Crystal record: Co2FeGe (Pm-3m)

This crystal was built from Co2FeSi (Fm-3m) by rearranging the Si and Fe atoms into a pattern of space group Pm-3m, then replacing Si by Ge.

Structure relaxed by r2SCAN in the program VASP. Also run on that structure: the hybrid HSE06 (VASP). Relaxed separately: PBEsol (VASP) and the machine-learned potential PET-OMat-S.

Computing times, on virtual CPUs of a shared Intel Xeon server
Method | k-points | One run
r2SCAN (VASP) | 6×6×6 | not given
r2SCAN (GPAW) | 6×6×6 | 5.1 min on 8 CPUs
PBEsol (VASP) | 6×6×6 | not given
MS-PBEl (VASP) | 6×6×6 | not given
HSE06 (VASP) | 6×6×6 | not given
PET-OMat-S | n/a | under 1 s on 1 CPU
PBEsol+DMFT (w2dynamics) | 6×6×6 | not given
One run is the wall time to compute the 16-atom cell from scratch, at fixed geometry with those k-points, plus any analysis of its bands, orbitals and charges, which differs between methods. HSE06 (VASP) takes its exact exchange from every second k-point along each axis. DMFT's k-points and times are for primitive cells, which can have fewer atoms, and one run covers its bands and all the iterations of its loop.

r2SCAN tends to overstate a metal's moments. HSE06 tends to make a metal's bands too wide and its moments too large, so a GGA is often nearer to measurement. The density of states is a broadened average over interpolated bands, and can be 20% or more from the value at the Fermi level itself. The spins were started parallel, and another order may lie lower.

data_Co2FeGe
_symmetry_space_group_name_H-M 'Pm-3m'
_symmetry_Int_Tables_number 221
_cell_length_a 5.723
_cell_length_b 5.723
_cell_length_c 5.723
_cell_angle_alpha 90
_cell_angle_beta 90
_cell_angle_gamma 90
loop_
_atom_site_label
_atom_site_fract_x
_atom_site_fract_y
_atom_site_fract_z
Ge1 0 0.5 0.5
Fe1 0 0 0
Fe2 0 0 0.5
Ge2 0.5 0.5 0.5
Co1 0.2469 0.2469 0.2469

Property | r2SCAN | HSE06 | PBEsol | PET-OMat-S
Formation energy (eV/atom) | −0.148 | n/a | −0.119 | −0.104
Spin moment per atom (μB) | 1.50 | 1.50 | 1.30 | n/a
Volume per atom (Å³) | 11.72 | n/a | 11.31 | 11.90
Bulk modulus (GPa) | n/a | n/a | n/a | 164
Density of states within 0.4 eV of E_F (states/eV per atom) | 0.27 | 0.12 | 0.92 | n/a

It has no band gap in r2SCAN, and the states at the Fermi level are mainly Co d and Fe d. It has none in HSE06 either. Dynamical mean-field theory (PBEsol+DMFT in w2dynamics; U = 7.3 eV and J = 0.88 eV on Co d; U = 6.6 eV and J = 0.82 eV on Fe d) describes the paramagnet at 600 K. Such results depend on U and J. The paramagnet is a bad metal, in which d electrons of Fe scatter too strongly to form quasiparticles, so it has no mass enhancement. It has unscreened d moments of up to 2.7 μB.

A sample of this composition has been made, with a cell that fits Fm-3m (Balke et al., 2007).

At 0 K, PET-OMat-S finds no imaginary vibration at the zone centre.